Relaxed structures: Pb5S4Se

One point defect at a time was put into Pb5S4Se: Pb vacancy (next to 4 S and 2 Se); S-on-Pb antisite (next to 4 S and 2 Se); Pb vacancy (next to 5 S and 1 Se). The perfect cell has 30 atoms. Its lattice was held, and the atoms relaxed.

A neutral Pb vacancy (next to 4 S and 2 Se) in Pb5S4Se (C2/m), 30-atom cell, relaxed in PBE (VASP):
29
Lattice="7.0921 -6.4159 -0.0009 7.0921 6.4159 -0.0009 -5.159 0 9.1238" pbc="T T T"
Se 7.026 -2.178 0.045
Se 7.026 2.178 0.045
Pb 5.094 -4.272 0.909
Pb 5.134 0 0.91
Pb 5.094 4.272 0.909
S 3.189 -2.19 1.838
S 3.189 2.19 1.838
S 10.257 0 2.037
Pb 8.422 -2.102 2.737
Pb 8.422 2.102 2.737
Pb 1.298 0 2.813
S 6.421 -4.335 3.638
S 6.421 4.335 3.638
S 6.42 0 3.669
Pb 11.604 0 4.515
Pb 4.5 -2.102 4.619
Pb 4.5 2.102 4.619
S 2.63 0 5.294
S 2.547 -4.24 5.5
S 2.547 4.24 5.5
Pb 0.666 -2.131 6.355
Pb 7.648 0 6.381
Pb 0.666 2.131 6.355
S 5.925 -2.268 7.207
S 5.925 2.268 7.207
S -1.283 0 7.395
Pb 3.946 -4.228 8.168
Pb 3.946 4.228 8.168
Se 9.025 0 9.055

A neutral S-on-Pb antisite (next to 4 S and 2 Se) in Pb5S4Se (C2/m), 30-atom cell, relaxed in PBE (VASP):
30
Lattice="7.0921 -6.4159 -0.0009 7.0921 6.4159 -0.0009 -5.159 0 9.1238" pbc="T T T"
Pb 5.033 -4.358 0.996
Pb 5.033 4.358 0.996
Pb 4.916 0 1.098
S 3.253 -2.212 1.768
S 3.253 2.212 1.768
S 10.574 0 1.977
Pb 1.243 0 2.783
Pb 8.343 -2.125 2.856
Pb 8.343 2.125 2.856
S 6.518 -4.236 3.546
S 6.518 4.236 3.546
S 6.497 0 3.586
Pb 11.562 0 4.619
Pb 4.465 -2.093 4.67
Pb 4.465 2.093 4.67
S 2.615 0 5.195
S 2.645 -4.267 5.432
S 2.645 4.267 5.432
Pb 0.615 -2.128 6.296
Pb 0.615 2.128 6.296
Pb 7.609 0 6.43
S 5.947 -2.246 7.194
S 5.947 2.246 7.194
S -1.239 0 7.367
Pb 4.01 -4.28 8.175
Pb 4.01 4.28 8.175
S 3.211 0 8.552
Se 2.044 -1.877 9.032
Se 9.091 0 8.982
Se 2.044 1.877 9.032

A neutral Pb vacancy (next to 5 S and 1 Se) in Pb5S4Se (C2/m), 30-atom cell, relaxed in PBE (VASP):
29
Lattice="7.0921 -6.4159 -0.0009 7.0921 6.4159 -0.0009 -5.159 0 9.1238" pbc="T T T"
Se 7.135 -2.162 0.017
Se 7.135 2.162 0.017
Se 14.096 0 0.073
Pb 5.068 -4.279 0.873
Pb 5.068 4.279 0.873
Pb 5.113 0 1.014
S 3.208 -2.088 1.877
S 10.29 0 1.852
S 3.208 2.088 1.877
Pb 1.255 0 2.709
Pb 8.359 -2.088 2.835
Pb 8.359 2.088 2.835
S 6.486 0 3.491
S 6.435 -4.238 3.67
S 6.435 4.238 3.67
Pb 4.526 -2.126 4.576
Pb 11.565 0 4.576
Pb 4.526 2.126 4.576
S 2.728 -4.166 5.448
S 2.728 4.166 5.448
S 2.613 0 5.561
Pb 0.633 -2.173 6.326
Pb 0.633 2.173 6.326
S -1.248 0 7.196
S 5.736 -2.294 7.368
S 5.736 2.294 7.368
Pb 3.888 -4.307 8.115
Pb 3.974 0 8.121
Pb 3.888 4.307 8.115
